Relaxed structures: In6NP2As3

One point defect at a time was put into In6NP2As3: P vacancy (site 1 of 2); P vacancy (site 2 of 2); In vacancy (site 2 of 6). The perfect cell has 24 atoms. Its lattice was held, and the atoms relaxed.

A neutral P vacancy (site 1 of 2) in In6NP2As3 (P1), 24-atom cell, relaxed in r2SCAN:
23
Lattice="0 -8.2726 0 -2.3928 -4.1363 6.7762 -8.3526 -2.0681 -6.7683" pbc="T T T"
In -5.229 -6.232 -3.429
In -5.989 -10.348 -3.3
As -7.101 -8.082 -2.689
As -7.087 -4.349 -2.733
P -3.57 -2.083 -2.509
In -7.324 -4.171 -0.152
In -7.294 -8.241 -0.103
In -3.215 -2.065 0.03
In -0.231 -8.274 0.216
In -0.193 -4.127 0.242
In -3.266 -6.185 0.473
As -4.765 -4.089 0.739
P -8.388 -10.346 0.845
As -4.728 -8.304 0.776
P -8.476 -6.201 0.901
N -1.172 -6.178 0.943
N -1.176 -2.08 0.858
In -1.223 -2.108 3.085
In -1.264 -6.154 3.19
In -5.089 -12.275 3.364
In -4.98 -8.421 3.414
As -2.452 -8.318 4.275
As -2.6 -4.07 4.261

A neutral P vacancy (site 1 of 2) in In6NP2As3 (P1), 24-atom cell, relaxed in PBEsol:
23
Lattice="0.0003 -8.2255 -0.0003 -2.3875 -4.1124 6.7533 -8.3199 -2.0564 -6.7405" pbc="T T T"
In -5.16 -6.19 -3.41
In -5.983 -10.284 -3.266
As -7.071 -8.002 -2.682
As -7.056 -4.348 -2.728
P -3.562 -2.076 -2.496
In -7.314 -4.147 -0.153
In -7.282 -8.19 -0.104
In -3.199 -2.05 0.03
In -0.229 -8.225 0.221
In -0.192 -4.106 0.25
In -3.26 -6.15 0.455
As -4.761 -4.058 0.728
As -4.724 -8.262 0.774
P -8.358 -10.285 0.86
P -8.45 -6.163 0.92
N -1.168 -6.144 0.931
N -1.167 -2.068 0.853
In -1.218 -2.101 3.071
In -1.266 -6.119 3.17
In -5.065 -12.215 3.346
In -4.958 -8.378 3.406
As -2.437 -8.273 4.269
As -2.593 -4.049 4.251

A neutral P vacancy (site 1 of 2) in In6NP2As3 (P1), 24-atom cell, relaxed in r2SCAN+D3(BJ):
23
Lattice="0 -8.2339 0 -2.3818 -4.117 6.7455 -8.3133 -2.0585 -6.7374" pbc="T T T"
In -5.19 -6.202 -3.403
In -5.964 -10.3 -3.279
As -7.07 -8.037 -2.68
As -7.051 -4.337 -2.719
P -3.548 -2.076 -2.505
In -7.263 -8.202 -0.104
In -7.292 -4.151 -0.149
In -3.199 -2.056 0.023
In -0.231 -8.233 0.217
In -0.19 -4.109 0.245
In -3.253 -6.156 0.451
As -4.745 -4.067 0.734
P -8.348 -10.296 0.85
As -4.708 -8.267 0.77
P -8.439 -6.172 0.901
N -1.165 -6.149 0.932
N -1.166 -2.069 0.852
In -1.214 -2.1 3.071
In -1.265 -6.123 3.174
In -5.072 -12.206 3.351
In -4.956 -8.396 3.402
As -2.593 -4.048 4.245
As -2.436 -8.281 4.261

A neutral P vacancy (site 2 of 2) in In6NP2As3 (P1), 24-atom cell, relaxed in r2SCAN:
23
Lattice="0 -8.2726 0 -2.3928 -4.1363 6.7762 -8.3526 -2.0681 -6.7683" pbc="T T T"
In -8.514 -6.2 -6.294
In -5.998 -6.163 -3.912
In -5.838 -10.259 -3.304
As -7.199 -4.112 -2.733
As -7.23 -8.185 -2.648
P -3.713 -6.219 -2.556
P -3.483 -2.05 -2.448
In -6.998 -4.488 -0.205
In -7.172 -8.207 -0.018
In -3.266 -6.251 0.015
In -3.244 -2.029 0.087
In -0.29 -8.261 0.222
As -4.634 -4.145 0.829
As -4.705 -8.282 0.903
N -1.228 -6.283 0.877
P -8.477 -6.201 0.918
N -1.215 -1.97 0.913
In -1.32 -10.269 3.119
In -1.326 -6.263 3.095
In -4.8 -12.361 3.427
In -4.795 -8.321 3.514
As -2.362 -4.125 4.283
As -2.366 -8.265 4.454

A neutral P vacancy (site 2 of 2) in In6NP2As3 (P1), 24-atom cell, relaxed in PBEsol:
23
Lattice="0.0003 -8.2255 -0.0003 -2.3875 -4.1124 6.7533 -8.3199 -2.0564 -6.7405" pbc="T T T"
In -8.483 -6.166 -6.259
In -5.972 -6.136 -3.911
In -5.809 -10.199 -3.275
As -7.17 -4.097 -2.724
As -7.214 -8.134 -2.643
P -3.714 -6.191 -2.548
P -3.459 -2.038 -2.437
In -6.993 -4.442 -0.191
In -7.141 -8.134 -0.022
In -3.257 -6.215 0.01
In -3.228 -2.021 0.086
In -0.285 -8.216 0.223
As -4.623 -4.122 0.824
As -4.686 -8.238 0.907
P -8.455 -6.162 0.935
N -1.219 -6.239 0.865
N -1.202 -1.969 0.906
In -1.313 -10.208 3.104
In -1.335 -6.234 3.074
In -4.778 -12.287 3.415
In -4.78 -8.283 3.511
As -2.345 -4.103 4.272
As -2.356 -8.222 4.451

A neutral P vacancy (site 2 of 2) in In6NP2As3 (P1), 24-atom cell, relaxed in r2SCAN+D3(BJ):
23
Lattice="0 -8.2339 0 -2.3818 -4.117 6.7455 -8.3133 -2.0585 -6.7374" pbc="T T T"
In -5.964 -6.107 -3.943
In -5.817 -10.177 -3.28
As -7.16 -4.08 -2.735
As -7.187 -8.106 -2.611
P -3.706 -6.185 -2.551
P -3.467 -2.041 -2.437
In -6.952 -4.513 -0.231
In -7.187 -8.255 0.041
In -3.254 -6.221 0.011
In -3.227 -2.017 0.086
In -0.28 -8.22 0.221
In -0.166 -4.109 0.465
As -4.616 -4.125 0.821
As -4.687 -8.244 0.897
P -8.439 -6.179 0.922
N -1.217 -6.244 0.87
N -1.2 -1.97 0.909
In -1.313 -10.223 3.111
In -1.301 -6.228 3.085
In -4.784 -12.301 3.409
In -4.766 -8.282 3.496
As -2.354 -4.107 4.266
As -2.347 -8.221 4.444

A neutral In vacancy (site 2 of 6) in In6NP2As3 (P1), 24-atom cell, relaxed in r2SCAN:
23
Lattice="0 -8.2726 0 -2.3928 -4.1363 6.7762 -8.3526 -2.0681 -6.7683" pbc="T T T"
In -5.907 -10.274 -3.33
In -5.915 -6.286 -3.346
As -7.206 -4.142 -2.567
P -3.499 -6.185 -2.489
P -3.496 -2.085 -2.503
As -7.22 -8.285 -2.199
In -7.348 -12.418 0.057
In -3.234 -6.259 0.108
In -3.241 -2.017 0.077
In -0.166 -8.264 0.232
In -0.188 -4.139 0.202
As -4.876 -8.275 0.582
As -4.723 -4.138 0.743
N -1.175 -2.074 0.835
P -8.445 -10.255 0.889
P -8.436 -6.301 0.913
N -1.163 -6.194 0.877
In -1.229 -2.06 3.046
In -1.142 -6.192 3.1
In -4.845 -8.272 3.187
In -4.785 -4.133 3.343
As -2.403 -8.257 4.213
As -2.353 -4.131 4.272

A neutral In vacancy (site 2 of 6) in In6NP2As3 (P1), 24-atom cell, relaxed in PBEsol:
23
Lattice="0.0003 -8.2255 -0.0003 -2.3875 -4.1124 6.7533 -8.3199 -2.0564 -6.7405" pbc="T T T"
In -5.904 -10.167 -3.326
In -5.901 -6.287 -3.336
P -3.493 -6.156 -2.474
As -7.175 -4.113 -2.544
P -3.497 -2.07 -2.498
As -7.209 -8.227 -2.044
In -7.363 -12.342 0.088
In -3.21 -6.25 0.117
In -3.226 -1.982 0.07
In -0.136 -8.223 0.242
In -0.17 -4.117 0.212
As -4.948 -8.226 0.535
As -4.716 -4.113 0.71
N -1.168 -2.052 0.821
P -8.376 -10.121 0.87
P -8.355 -6.336 0.892
N -1.138 -6.174 0.877
In -1.208 -2.046 3.023
In -1.096 -6.17 3.093
In -4.85 -8.227 3.151
In -4.768 -4.114 3.31
As -2.418 -8.209 4.199
As -2.346 -4.112 4.259

A neutral In vacancy (site 2 of 6) in In6NP2As3 (P1), 24-atom cell, relaxed in r2SCAN+D3(BJ):
23
Lattice="0 -8.2339 0 -2.3818 -4.117 6.7455 -8.3133 -2.0585 -6.7374" pbc="T T T"
In -5.89 -10.205 -3.319
In -5.897 -6.272 -3.33
As -7.169 -4.118 -2.55
P -3.489 -6.16 -2.476
P -3.486 -2.075 -2.494
As -7.196 -8.243 -2.126
In -7.33 -12.356 0.068
In -3.213 -6.244 0.111
In -3.227 -2.005 0.074
In -0.15 -8.231 0.232
In -0.174 -4.119 0.2
As -4.887 -8.24 0.56
As -4.704 -4.124 0.73
N -1.166 -2.06 0.825
P -8.386 -10.171 0.877
P -8.373 -6.303 0.897
N -1.144 -6.172 0.875
In -1.214 -2.043 3.03
In -1.122 -6.165 3.093
In -4.837 -8.237 3.159
In -4.762 -4.116 3.322
As -2.406 -8.214 4.191
As -2.34 -4.106 4.253
